Relaxed structures: RhCo3

In RhCo3, every Rh atom was replaced by Al, Ru, Pd or Ag. Each began in the structure of RhCo3, and the atoms and the lattice relaxed within its symmetry.

RhCo3 (Pm-3m), spin-polarized, relaxed in PBE (VASP):
{"group": "Pm-3m", "cell": {"a": 3.623}, "sites": [["Co", "3c", 0, 0.5, 0.5], ["Rh", "1a", 0, 0, 0]]}

AlCo3 (Pm-3m), spin-polarized, relaxed in PBE (VASP):
{"group": "Pm-3m", "cell": {"a": 3.573}, "sites": [["Al", "1a", 0, 0, 0], ["Co", "3c", 0, 0.5, 0.5]]}

PdCo3 (Pm-3m), spin-polarized, relaxed in PBE (VASP):
{"group": "Pm-3m", "cell": {"a": 3.647}, "sites": [["Co", "3c", 0, 0.5, 0.5], ["Pd", "1a", 0, 0, 0]]}

AgCo3 (Pm-3m), held on the lattice of RhCo3, spin-polarized, relaxed in PBE (VASP):
{"group": "Pm-3m", "cell": {"a": 3.623}, "sites": [["Ag", "1a", 0, 0, 0], ["Co", "3c", 0, 0.5, 0.5]]}
